Monoclinic Zn2GeSiN4 from first principles

Zn2GeSiN4 was built from Zn2SnSiN4 (Pm; itself made from GaAlN2 by substitution) by replacing Sn by Ge.

The geometry is from r2SCAN (VASP, 520 eV cutoff) under symmetry constraints. Single-point runs followed with the hybrid HSE06 (VASP).

Computing times, on virtual CPUs of a shared Intel Xeon server
Method | k-points | One run
r2SCAN (VASP) | 5×8×5 | 5.4 min on 1 CPU
revTPSS (VASP) | 5×8×5 | 6.3 min on 1 CPU
HSE06 (VASP) | 3×5×3 | 2.8 min on 12 CPUs
HSE12 (VASP) | 3×5×3 | 2.5 min on 12 CPUs
One run is the wall time to compute the 8-atom cell from scratch, at fixed geometry with those k-points, plus any analysis of its bands, orbitals and charges, which differs between methods.

A mobility here is the drift mobility that phonons alone allow, with no impurities, defects or alloy disorder; a Hall mobility can be 0.6 to 2 times that. It is from the Boltzmann equation at the r2SCAN geometry, with bands fitted to a separate HSE06 run and spin–orbit coupling added. The phonons and couplings are PBEsol's, as the program for them takes no meta-GGA. The phonons are adjusted to match the speeds of sound and zone-centre vibrations of r2SCAN (VASP), and PBEsol's permittivity is lowered by a rule tuned to measured ones. In tests with r2SCAN the mobility was 0.7 to 1.2 times the highest measured one for the purest crystals (Si, Ge, GaAs and InP). Across 33 crystals this ratio was typically 1.3, as it was with PBEsol, and between 0.8 and 5 in four cases out of five. A change of under about 10% can be numerical.

The crystal is monoclinic (Pm). Its primitive cell in JSON:
{"lattice_angstrom": [[5.0561, 0.0, 0.0243], [0.0, 3.0916, 0.0], [0.0254, 0.0, 5.6516]], "species": ["N", "N", "N", "N", "Si", "Zn", "Zn", "Ge"], "fractional": [[0.1005, 0.0, 0.2931], [0.6529, 0.0, 0.9835], [0.1275, 0.5, 0.8662], [0.602, 0.5, 0.5251], [0.0076, 0.0, 0.0123], [0.4843, 0.0, 0.3415], [0.9881, 0.5, 0.4849], [0.5098, 0.5, 0.8268]]}

Property | r2SCAN | HSE06
Band gap (eV) | 1.00 | 1.98
Formation energy (eV/atom) | −0.488 | n/a
Volume per atom (Å³) | 11.04 | n/a
Electron mobility at 300 K (mean over directions), in cm²/(V s) | 571 | n/a

In r2SCAN the gap is nearly direct; the valence edge is mainly N p and Zn d; the conduction edge is mainly N s and Ge s.

At 0 K, r2SCAN finds no imaginary vibration at the zone centre.